Relaxed structures: CdF2

One point defect at a time was put into CdF2: Cd vacancy; F interstitial; Cu interstitial. The perfect cell has 24 atoms. Its lattice was held, and the atoms relaxed.

CdF2 (Fm-3m), relaxed in PBE (Quantum ESPRESSO):
{"group": "Fm-3m", "cell": {"a": 5.489}, "sites": [["Cd", "4a", 0, 0, 0], ["F", "8c", 0.25, 0.25, 0.25]]}

A neutral Cd vacancy in CdF2 (Fm-3m), 24-atom cell, spin-polarized, relaxed in PBE (Quantum ESPRESSO):
{"group": "Fm-3m", "cell": {"a": 10.977}, "sites": [["Cd", "4b", 0, 0, 0.5], ["Cd", "24d", 0, 0.25, 0.25], ["F", "32f", 0.1218, 0.1218, 0.3782], ["F", "32f", 0.1363, 0.1363, 0.1363]]}

A neutral F interstitial in CdF2 (Fm-3m), 24-atom cell, spin-polarized, relaxed in PBE (Quantum ESPRESSO):
{"group": "Fm-3m", "cell": {"a": 10.977}, "sites": [["Cd", "8c", 0.25, 0.25, 0.25], ["Cd", "24e", 0, 0, 0.2516], ["F", "4b", 0, 0, 0.5], ["F", "32f", 0.1237, 0.1237, 0.1237], ["F", "32f", 0.1301, 0.1301, 0.3699]]}

A neutral Cu interstitial in CdF2 (Fm-3m), 24-atom cell, relaxed in PBE (Quantum ESPRESSO):
{"group": "Fm-3m", "cell": {"a": 10.977}, "sites": [["Cd", "8c", 0.25, 0.25, 0.25], ["Cd", "24e", 0, 0, 0.2427], ["Cu", "4b", 0, 0, 0.5], ["F", "32f", 0.1251, 0.1251, 0.1251], ["F", "32f", 0.1251, 0.1251, 0.3749]]}
